Trigonal NaMn3O6F from first principles

The starting structure is that of KTe3O6F (R-3), with Te replaced by Mn, and K replaced by Na.

Method
VASP relaxed the atoms and the lattice in PBE+U, with PBE PAW potentials (O, F, Na_pv, Mn_pv), a 520 eV cutoff, Gaussian smearing of 0.05 eV, U = 3.9 eV on Mn d and 4×4×4 k-points along the computed cell's own vectors. r2SCAN was run once at that geometry, with no U, from the same starting spins. The spins are collinear and spin–orbit coupling is left out, so no moment has an orbital part. An atom's moment is the part within a sphere round it, so the atoms' moments needn't add up to the cell's. In a test, such moments on V to Ni lay typically 0.2 to 0.4 μB from measured ordered moments. In a test, a search of spin orders like the one below ended with antiparallel spins for three in four known antiferromagnets, and with parallel ones for seven in eight ferromagnets.

Computing times, on virtual CPUs of a shared server
Method | k-points | Work | Runs | Total CPU time
PBE+U (VASP) | 4×4×4 | 1 cell of 22 atoms, relaxed | 4 | 2.5 h
r2SCAN (VASP) | 4×4×4 | 1 cell of 22 atoms, fixed geometry | 1 | 74 min
A total includes any relaxation, mostly from another method's geometry, and further runs for band edges, spin states, other properties or references, whose cells and meshes can differ.

A machine-learned potential finds that the relaxed structure, once disturbed, distorts and gains about 30 meV per atom or more. The atoms moved far, or the cell changed much in shape, as it relaxed. So its bonds may not be those of the starting structure. The PBE+U formation energy is against the pure elements, each relaxed by the same method but with no U on Mn. It includes the fitted corrections of Wang et al. (2021) that the Materials Project uses: −0.687 eV for each O, −0.462 eV for each F and −1.668 eV for each Mn. In a test on known compounds, such values lay typically 0.05 eV per atom from measured enthalpies, and over 0.18 in one case of ten. It doesn't show whether the crystal is stable against other compounds.

Structure
The crystal is trigonal, R-3 (No. 148, hexagonal axes), with a = 8.901 Å, c = 10.293 Å. These and the sites are of the conventional cell, and the computed one has 22 atoms.

Element | Site | Position | Spin moment in PBE+U (μB) | Spin moment in r2SCAN (μB)
O | 18f | 0.4677, 0.0100, 0.1177 | −0.14 | −0.03
O | 18f | 0.3018, 0.1865, 0.0508 | −0.23 | −0.03
F | 6c | 0, 0, 0.3661 | −0.01 | 0.00
Na | 6c | 0, 0, 0.1426 | 0.00 | 0.00
Mn | 18f | 0.3174, 0.3991, 0.0435 | 3.33 | 2.97

Results
Net spin moment of the 22-atom cell: PBE+U gives 18.00 μB, r2SCAN gives 18.00 μB
Formation energy: PBE+U gives −1.834 eV/atom
Volume: PBE+U gives 10.70 Å³ per atom

In PBE+U the state given has parallel spins, and a gap at the computed k-points. Its spins started with sizes of 5 μB on Mn. The crystal was first relaxed from a start with parallel spins, and two other patterns of signs were then tried at that geometry. The first state is the one given. The nearest other had antiparallel spins that don't cancel, with a net moment of 12.00 μB for this cell, and lay 33 meV per atom of Mn above it. An order that wasn't tried may lie lower. The relaxation kept the symmetry of the atoms and their starting spins. Any distortions of under 0.02 Å were then averaged out.